Relaxed structures: ZnGeCS

In ZnGeCS, one S atom in 8 was replaced by Se, Sb or I. All runs used one cell of 32 atoms, in which the atoms and the lattice relaxed.

ZnGeCS (I212121), relaxed in PBEsol (VASP):
{"group": "I2_12_12_1", "cell": {"a": 4.871, "b": 4.983, "c": 10.153}, "sites": [["C", "4b", 0.25, 0.0227, 0], ["Ge", "4c", 0, 0.25, 0.0966], ["S", "4a", 0.2443, 0.5, 0.25], ["Zn", "4c", 0, 0.25, 0.5892]]}

Se substituting for S in ZnGeCS (I212121), 1 in 8, relaxed in PBEsol (VASP):
32
Lattice="4.9983 -4.8774 0.0031 -4.9983 -4.8774 -0.0031 -0.0064 -4.8774 -10.2067" pbc="T T T"
S 1.242 -12.216 -10.179
Ge 0.007 -8.518 -8.663
Ge -0.018 -13.414 -8.641
Zn -2.519 -10.982 -8.596
Zn 2.496 -10.965 -8.555
C -1.162 -12.19 -7.676
C 1.126 -9.739 -7.671
C -1.128 -7.31 -7.673
C 1.121 -4.889 -7.674
Zn -2.467 -8.577 -6.819
Ge -0.031 -10.954 -6.707
Zn 2.488 -8.532 -6.742
Ge -0.005 -6.098 -6.667
S -1.253 -9.78 -5.109
Se -3.752 -7.345 -5.106
S 1.246 -7.285 -5.103
S -1.252 -4.903 -5.099
Zn 0.005 -8.532 -3.463
Ge -2.475 -6.076 -3.501
Ge 2.497 -6.098 -3.538
Zn -0.039 -3.7 -3.39
C -1.344 -7.313 -2.532
C 3.621 -7.31 -2.532
C -3.631 -4.862 -2.537
C 1.372 -4.889 -2.531
Zn -0.003 -1.21 -1.65
Zn 0.013 -6.104 -1.613
Ge 2.511 -3.66 -1.564
Ge -2.513 -3.641 -1.545
S -1.25 -4.837 -0.001
S 3.749 -4.85 0.002
S 1.251 -2.461 -0.027

Sb substituting for S in ZnGeCS (I212121), 1 in 8, relaxed in PBEsol (VASP):
32
Lattice="4.9954 -4.867 0.0124 -4.9954 -4.867 -0.0124 -0.0252 -4.867 -10.3846" pbc="T T T"
S 1.231 -12.176 -10.299
Ge 0.006 -8.468 -8.852
Ge -0.058 -13.388 -8.802
Zn -2.552 -10.97 -8.812
Zn 2.482 -10.918 -8.685
C -1.215 -12.152 -7.862
C 1.103 -9.676 -7.838
C -1.134 -7.285 -7.831
C 1.088 -4.904 -7.846
Zn -2.438 -8.62 -7.067
Ge -0.039 -10.929 -6.899
Zn 2.461 -8.494 -6.872
Ge -0.023 -6.088 -6.781
S -1.244 -9.754 -5.188
Sb -3.759 -7.472 -5.202
S 1.236 -7.26 -5.189
S -1.279 -4.887 -5.202
Ge 2.495 -6.088 -3.597
Zn 0.012 -8.494 -3.507
Ge -2.484 -6.062 -3.492
Zn -0.085 -3.753 -3.324
C -3.626 -4.809 -2.553
C -1.308 -7.285 -2.529
C 3.606 -7.285 -2.548
C 1.385 -4.904 -2.532
Zn -0.009 -1.184 -1.693
Zn 0.029 -6.103 -1.579
Ge 2.53 -3.653 -1.576
Ge -2.529 -3.601 -1.539
S 1.241 -2.442 -0.079
S -1.249 -4.803 -0.003
S 3.747 -4.846 0.009

I substituting for S in ZnGeCS (I212121), 1 in 8, relaxed in PBEsol (VASP):
32
Lattice="5.0119 -4.8895 0.0221 -5.0119 -4.8895 -0.0221 -0.0453 -4.8895 -10.3566" pbc="T T T"
S 1.204 -12.241 -10.274
Ge -0.076 -13.479 -8.767
Zn -2.596 -11.028 -8.785
Ge -0.012 -8.504 -8.826
Zn 2.476 -10.981 -8.645
C -1.262 -12.255 -7.841
C 1.097 -9.74 -7.826
C -1.164 -7.322 -7.809
C 1.08 -4.926 -7.808
Zn -2.443 -8.696 -7.097
Ge -0.226 -10.875 -7.01
Zn 2.432 -8.563 -6.831
Ge -0.046 -6.119 -6.774
S -1.283 -9.799 -5.193
I -3.782 -7.321 -5.195
S 1.23 -7.292 -5.173
S -1.268 -4.91 -5.174
Ge 2.506 -6.119 -3.571
Zn 0.029 -8.563 -3.515
Ge -2.325 -5.985 -3.358
Zn -0.108 -3.806 -3.27
C -1.289 -7.366 -2.527
C 3.625 -7.322 -2.537
C -3.648 -4.851 -2.541
C 1.381 -4.926 -2.538
Zn -0.016 -1.202 -1.701
Zn 0.045 -6.138 -1.583
Ge 2.536 -3.7 -1.579
Ge -2.539 -3.614 -1.542
S 1.257 -2.462 -0.072
S 3.759 -4.88 0.017
S -1.253 -4.824 -0.006
